Relaxed structures: Ti4FeNi

In Ti4FeNi, every Ti atom was replaced by V, Zr or Hf. Each began in the structure of Ti4FeNi, and the atoms and the lattice relaxed within its symmetry.

Ti4FeNi (P4/mmm), relaxed in AM05 (VASP):
{"group": "P4/mmm", "cell": {"a": 2.958, "c": 9.491}, "sites": [["Fe", "1a", 0, 0, 0], ["Ni", "1d", 0.5, 0.5, 0.5], ["Ti", "2g", 0, 0, 0.3408], ["Ti", "2h", 0.5, 0.5, 0.152]]}

Ti4FeNi (P4/mmm), relaxed in HSE12 (our DFT code):
{"group": "P4/mmm", "cell": {"a": 2.966, "c": 9.641}, "sites": [["Fe", "1a", 0, 0, 0], ["Ni", "1d", 0.5, 0.5, 0.5], ["Ti", "2g", 0, 0, 0.3399], ["Ti", "2h", 0.5, 0.5, 0.1511]]}

Ti4FeNi (P4/mmm), relaxed in HSE06 (our DFT code):
{"group": "P4/mmm", "cell": {"a": 2.967, "c": 9.655}, "sites": [["Fe", "1a", 0, 0, 0], ["Ni", "1d", 0.5, 0.5, 0.5], ["Ti", "2g", 0, 0, 0.3401], ["Ti", "2h", 0.5, 0.5, 0.1509]]}

V4FeNi (P4/mmm), spin-polarized, relaxed in PBEsol (our DFT code):
{"group": "P4/mmm", "cell": {"a": 2.904, "c": 8.568}, "sites": [["Fe", "1a", 0, 0, 0], ["Ni", "1d", 0.5, 0.5, 0.5], ["V", "2g", 0, 0, 0.334], ["V", "2h", 0.5, 0.5, 0.1644]]}

Zr4FeNi (P4/mmm), spin-polarized, relaxed in PBEsol (our DFT code):
{"group": "P4/mmm", "cell": {"a": 3.188, "c": 10.451}, "sites": [["Fe", "1a", 0, 0, 0], ["Ni", "1d", 0.5, 0.5, 0.5], ["Zr", "2g", 0, 0, 0.3484], ["Zr", "2h", 0.5, 0.5, 0.1474]]}

Zr4FeNi (P4/mmm), spin-polarized, relaxed in HSE06 (our DFT code) (doubtful):
{"group": "P4/mmm", "cell": {"a": 3.22, "c": 11.163}, "sites": [["Fe", "1a", 0, 0, 0], ["Ni", "1d", 0.5, 0.5, 0.5], ["Zr", "2g", 0, 0, 0.3508], ["Zr", "2h", 0.5, 0.5, 0.159]]}

Hf4FeNi (P4/mmm), relaxed in PBEsol (our DFT code):
{"group": "P4/mmm", "cell": {"a": 3.143, "c": 10.403}, "sites": [["Fe", "1a", 0, 0, 0], ["Hf", "2g", 0, 0, 0.3471], ["Hf", "2h", 0.5, 0.5, 0.1485], ["Ni", "1d", 0.5, 0.5, 0.5]]}

Hf4FeNi (P4/mmm), relaxed in AM05 (VASP):
{"group": "P4/mmm", "cell": {"a": 3.138, "c": 10.374}, "sites": [["Fe", "1a", 0, 0, 0], ["Hf", "2g", 0, 0, 0.3471], ["Hf", "2h", 0.5, 0.5, 0.1484], ["Ni", "1d", 0.5, 0.5, 0.5]]}

Hf4FeNi (P4/mmm), relaxed in HSE12 (our DFT code):
{"group": "P4/mmm", "cell": {"a": 3.178, "c": 10.588}, "sites": [["Fe", "1a", 0, 0, 0], ["Hf", "2g", 0, 0, 0.3465], ["Hf", "2h", 0.5, 0.5, 0.1485], ["Ni", "1d", 0.5, 0.5, 0.5]]}

Hf4FeNi (P4/mmm), relaxed in HSE06 (our DFT code):
{"group": "P4/mmm", "cell": {"a": 3.172, "c": 10.612}, "sites": [["Fe", "1a", 0, 0, 0], ["Hf", "2g", 0, 0, 0.3464], ["Hf", "2h", 0.5, 0.5, 0.1481], ["Ni", "1d", 0.5, 0.5, 0.5]]}

Hf4FeNi (P4/mmm), held on the lattice of Ti4FeNi, relaxed in r2SCAN (our DFT code):
{"group": "P4/mmm", "cell": {"a": 2.979, "c": 9.615}, "sites": [["Fe", "1a", 0, 0, 0], ["Hf", "2g", 0, 0, 0.3468], ["Hf", "2h", 0.5, 0.5, 0.1515], ["Ni", "1d", 0.5, 0.5, 0.5]]}

Hf4FeNi (P4/mmm), held on the lattice of Ti4FeNi, relaxed in PBEsol (our DFT code):
{"group": "P4/mmm", "cell": {"a": 2.959, "c": 9.497}, "sites": [["Fe", "1a", 0, 0, 0], ["Hf", "2g", 0, 0, 0.3461], ["Hf", "2h", 0.5, 0.5, 0.1516], ["Ni", "1d", 0.5, 0.5, 0.5]]}

Hf4FeNi (P4/mmm), held on the lattice of Ti4FeNi, relaxed in HSE06 (our DFT code):
{"group": "P4/mmm", "cell": {"a": 2.967, "c": 9.656}, "sites": [["Fe", "1a", 0, 0, 0], ["Hf", "2g", 0, 0, 0.3471], ["Hf", "2h", 0.5, 0.5, 0.1514], ["Ni", "1d", 0.5, 0.5, 0.5]]}
